Relaxed structures: IrGe2

One point defect at a time was put into IrGe2: Ge vacancy (site 2 of 3); Ge vacancy (site 3 of 3). The perfect cell has 36 atoms. Its lattice was held, and the atoms relaxed.

A neutral Ge vacancy (site 2 of 3) in IrGe2 (C2/m), 36-atom cell, relaxed in r2SCAN:
35
Lattice="0 -5.8387 -5.8564 -5.7599 -2.9193 5.8564 -5.7599 2.9193 -5.8564" pbc="T T T"
Ge -8.641 -4.36 -7.29
Ge -2.879 -4.36 -7.29
Ge -5.76 -4.854 -6.759
Ge -5.76 0.804 -6.797
Ir -10.138 -5.85 -5.83
Ir -1.382 -5.85 -5.83
Ir -7.163 -2.953 -5.784
Ir -4.357 -2.953 -5.784
Ge -5.76 -0.939 -5.046
Ge -8.657 -4.388 -4.351
Ge -2.863 -4.388 -4.351
Ge -8.644 -1.441 -4.414
Ge -2.876 -1.441 -4.414
Ge -5.76 1.862 -3.993
Ge -5.76 -3.809 -3.75
Ir -10.116 -2.849 -2.962
Ir -1.404 -2.849 -2.962
Ir -7.142 -5.832 -2.914
Ir -4.378 -5.832 -2.914
Ir -7.146 0.03 -2.934
Ir -4.374 0.03 -2.934
Ge -5.76 -2.026 -2.047
Ge -8.755 -4.387 -1.472
Ge -2.765 -4.387 -1.472
Ge -8.625 -1.449 -1.469
Ge -2.895 -1.449 -1.469
Ge -5.76 -5.009 -0.832
Ir -7.14 -2.927 -0.02
Ir -4.38 -2.927 -0.02
Ge -5.76 -0.835 0.83
Ge -5.76 -6.735 0.983
Ge -8.605 -1.467 1.458
Ge -2.915 -1.467 1.458
Ge -5.76 -3.739 2.034
Ge -5.76 -2.028 3.834

A neutral Ge vacancy (site 2 of 3) in IrGe2 (C2/m), 36-atom cell, relaxed in PBEsol:
35
Lattice="0 -5.8343 -5.8362 -5.7424 -2.917 5.836 -5.7424 2.917 -5.836" pbc="T T T"
Ge -8.616 -4.353 -7.267
Ge -2.869 -4.353 -7.267
Ge -5.742 0.821 -6.763
Ge -5.742 -4.863 -6.741
Ir -10.114 -5.845 -5.812
Ir -1.371 -5.845 -5.812
Ir -7.129 -2.949 -5.775
Ir -4.356 -2.949 -5.775
Ge -5.742 -0.926 -5.011
Ge -8.616 -1.451 -4.4
Ge -2.869 -1.451 -4.4
Ge -8.626 -4.388 -4.343
Ge -2.859 -4.388 -4.343
Ge -5.742 1.92 -3.917
Ge -5.742 -3.809 -3.747
Ir -10.095 -2.854 -2.952
Ir -1.39 -2.854 -2.952
Ir -7.117 -5.828 -2.906
Ir -4.368 -5.828 -2.906
Ir -7.119 0.022 -2.924
Ir -4.366 0.022 -2.924
Ge -5.742 -2.023 -2.039
Ge -8.729 -4.378 -1.468
Ge -2.756 -4.378 -1.468
Ge -8.604 -1.444 -1.463
Ge -2.881 -1.444 -1.463
Ge -5.742 -5 -0.84
Ir -7.114 -2.931 -0.023
Ir -4.37 -2.931 -0.023
Ge -5.742 -0.847 0.835
Ge -5.742 -6.735 0.97
Ge -8.585 -1.475 1.451
Ge -2.9 -1.475 1.451
Ge -5.742 -3.743 2.022
Ge -5.742 -2.024 3.821

A neutral Ge vacancy (site 3 of 3) in IrGe2 (C2/m), 36-atom cell, relaxed in r2SCAN:
35
Lattice="0 -5.8387 -5.8564 -5.7599 -2.9193 5.8564 -5.7599 2.9193 -5.8564" pbc="T T T"
Ge -5.76 -3.729 -9.707
Ge -5.76 -1.995 -7.948
Ge -8.647 -4.385 -7.306
Ge -2.873 -4.385 -7.306
Ge -5.76 -4.964 -6.727
Ge -5.76 0.864 -6.716
Ir -7.138 -2.93 -5.853
Ir -4.382 -2.93 -5.853
Ge -5.76 -0.876 -4.983
Ge -8.747 -4.361 -4.407
Ge -2.772 -4.361 -4.407
Ge -8.647 -1.477 -4.381
Ge -2.873 -1.477 -4.381
Ge -5.76 -3.818 -3.814
Ir -7.153 -5.846 -2.928
Ir -4.367 -5.846 -2.928
Ir -10.116 -2.869 -2.869
Ir -1.403 -2.869 -2.869
Ir -7.126 0.007 -2.925
Ir -4.394 0.007 -2.925
Ge -5.76 -2.059 -2.06
Ge -8.664 -4.381 -1.479
Ge -2.856 -4.381 -1.479
Ge -8.602 -1.445 -1.472
Ge -2.918 -1.445 -1.472
Ge -5.76 -4.911 -0.94
Ir -7.151 -2.926 0.004
Ir -4.369 -2.926 0.004
Ir -10.107 -0.062 -0.039
Ir -1.413 -0.062 -0.039
Ge -5.76 -0.886 0.89
Ge -8.656 -1.466 1.482
Ge -2.864 -1.466 1.482
Ge -5.76 -3.838 2.062
Ge -5.76 -2.05 3.851

A neutral Ge vacancy (site 3 of 3) in IrGe2 (C2/m), 36-atom cell, relaxed in PBEsol:
35
Lattice="0 -5.8343 -5.8362 -5.7424 -2.917 5.836 -5.7424 2.917 -5.836" pbc="T T T"
Ge -5.742 -3.732 -9.675
Ge -5.742 -1.991 -7.915
Ge -8.617 -4.37 -7.286
Ge -2.867 -4.37 -7.286
Ge -5.742 -4.957 -6.706
Ge -5.742 0.871 -6.7
Ir -7.112 -2.925 -5.835
Ir -4.373 -2.925 -5.835
Ge -5.742 -0.878 -4.966
Ge -8.721 -4.363 -4.393
Ge -2.764 -4.363 -4.393
Ge -8.616 -1.478 -4.371
Ge -2.868 -1.478 -4.371
Ge -5.742 -3.818 -3.798
Ir -7.124 -5.835 -2.923
Ir -4.36 -5.835 -2.923
Ir -10.092 -2.869 -2.869
Ir -1.392 -2.869 -2.869
Ir -7.1 0.008 -2.917
Ir -4.385 0.008 -2.917
Ge -5.742 -2.061 -2.046
Ge -8.621 -4.367 -1.474
Ge -2.864 -4.367 -1.474
Ge -8.581 -1.437 -1.471
Ge -2.904 -1.437 -1.471
Ge -5.742 -5.004 -0.838
Ir -7.123 -2.916 0
Ir -4.362 -2.916 0
Ir -10.083 -0.05 -0.041
Ir -1.402 -0.05 -0.041
Ge -5.742 -0.886 0.888
Ge -8.626 -1.468 1.474
Ge -2.859 -1.468 1.474
Ge -5.742 -3.834 2.043
Ge -5.742 -2.04 3.831
